Relaxed structures: Ti2In3

Films of Ti2In3 were cut with (100) or (110) faces. Each has the bulk's composition, and bare surfaces. Indices refer to the conventional cell of the ordered crystal (P4/m). On the cubic axes of the simpler crystal in which Ti and In aren't told apart, (100) is of the type {310} and (110) is of the type {210}. The in-plane lattice was held at the bulk's, and all atoms relaxed.

The (100) surface of Ti2In3 (P4/m), 10.1 Å film, relaxed in r2SCAN:
15
Lattice="6.7642 0 0 0 4.3136 0 0 0 22.1966" pbc="T T F"
In 6.326 2.157 6.398
Ti 1.467 0 7.121
In 3.447 2.157 7.496
Ti 5.462 0 8.414
In 0.769 2.157 9.033
Ti 2.599 0 9.744
In 4.615 2.157 10.286
In 0 0 11.098
In 2.149 2.157 11.911
Ti 4.166 0 12.452
In 5.995 2.157 13.164
Ti 1.302 0 13.783
In 3.318 2.157 14.701
Ti 5.297 0 15.076
In 0.438 2.157 15.799

The (100) surface of Ti2In3 (P4/m), 10.1 Å film, relaxed in PBEsol:
15
Lattice="6.7218 0 0 0 4.2581 0 0 0 22.1966" pbc="T T F"
In 6.289 2.129 6.424
Ti 1.469 0 7.152
In 3.433 2.129 7.526
Ti 5.441 0 8.438
In 0.765 2.129 9.049
Ti 2.584 0 9.758
In 4.589 2.129 10.296
In 0 0 11.098
In 2.133 2.129 11.901
Ti 4.138 0 12.438
In 5.957 2.129 13.148
Ti 1.281 0 13.759
In 3.288 2.129 14.67
Ti 5.253 0 15.045
In 0.433 2.129 15.772

The (110) surface of Ti2In3 (P4/m), 9.5 Å film, relaxed in r2SCAN:
20
Lattice="4.3136 0 0 0 9.566 0 0 0 21.7624" pbc="T T F"
In 2.157 8.503 6.009
Ti 0 0.781 6.942
In 2.157 2.642 7.318
Ti 0 7.731 7.821
In 0 4.762 7.883
In 2.157 0.027 8.777
In 2.157 6.74 9.424
Ti 0 1.954 9.52
In 2.157 3.8 10.229
Ti 0 8.679 10.655
Ti 0 5.67 11.107
In 2.157 0.983 11.533
Ti 0 2.829 12.242
In 2.157 7.609 12.338
In 2.157 4.756 12.985
In 0 0.021 13.879
Ti 0 6.618 13.941
In 2.157 2.141 14.444
Ti 0 4.002 14.821
In 2.157 5.846 15.754

The (110) surface of Ti2In3 (P4/m), 9.5 Å film, relaxed in PBEsol:
20
Lattice="4.2581 0 0 0 9.5061 0 0 0 21.7624" pbc="T T F"
In 2.129 8.416 6.04
Ti 0 0.764 6.986
In 2.129 2.634 7.342
In 0 4.757 7.903
Ti 0 7.695 7.853
In 2.129 0.027 8.795
In 2.129 6.693 9.441
Ti 0 1.941 9.535
In 2.129 3.777 10.231
Ti 0 8.623 10.649
Ti 0 5.636 11.113
In 2.129 0.976 11.532
Ti 0 2.812 12.227
In 2.129 7.566 12.322
In 2.129 4.726 12.967
Ti 0 6.565 13.91
In 0 9.503 13.859
In 2.129 2.119 14.42
Ti 0 3.989 14.777
In 2.129 5.843 15.723
